Monoclinic CsRbSc2Te4 from first principles

This crystal was built from CsRbGa2Te4 (C2; itself made from CsGaS2 by substitution) by replacing Ga by Sc.

Method
The geometry is from PBEsol (our DFT code, 420 eV cutoff) under symmetry constraints. Single-point runs followed with the hybrid PBE0 (VASP) and r2SCAN (VASP). Values from the machine-learned potential PET-OMat-S follow a separate relaxation.

Computing times, on virtual CPUs of a shared Intel Xeon (Granite Rapids) server
Method | k-points | One run
PBEsol (our DFT code) | 4×4×4 | 2.4 min on 1 CPU
r2SCAN (VASP) | 4×4×4 | not given
PBE0 (VASP) | 2×2×3 | not given
PET-OMat-S | n/a | under 1 s on 1 CPU
One run is the wall time to compute the 8-atom cell from scratch, at fixed geometry with those k-points, plus any analysis of its bands, orbitals and charges, which differs between methods.

Spin-orbit coupling is left out of the properties listed below, though the crystal holds Te.

Structure
The crystal is monoclinic, C2 (No. 5), with a = 8.396 Å, b = 12.876 Å, c = 6.911 Å, β = 115.8°. Its sites are Sc 2b (0, 0.9898, 1/2), 2a (0, 0.0089, 0); Rb 2b (0, 0.3605, 1/2); Te 4c (0.288, 0.3875, 0.123), 4c (0.211, 0.1120, 0.376); Cs 2a (0, 0.6418, 0). Cs has 6 Te at 3.90 to 3.94 Å; Rb has 6 Te at 3.91 to 3.93 Å.

Properties
Property | Method and value
Band gap (eV) | PBEsol gives 1.21, PBE0 gives 2.80, r2SCAN gives 1.56
Formation energy (eV/atom) | PBEsol gives −1.101, PET-OMat-S gives −1.166
Volume per atom (Å³) | PBEsol gives 42.04, PET-OMat-S gives 46.13
Bulk modulus (GPa) | PBEsol gives 11
Harmonic-mean electron mass (m_e) | PBEsol gives 1.499
Harmonic-mean hole mass (m_e) | PBEsol gives 0.97
Mean electronic permittivity | PBEsol gives 5.07
Shear modulus (GPa) | PBEsol gives 5
Debye temperature from elasticity (K) | PBEsol gives 103
Highest TO phonon at Γ (cm⁻¹) | PBEsol gives 309, PET-OMat-S gives 296

In PBEsol the gap is indirect; the valence edge is mainly Te p; the conduction edge is mainly Sc d.

Stability
At 0 K, PBEsol finds a vibration that is very soft or unstable.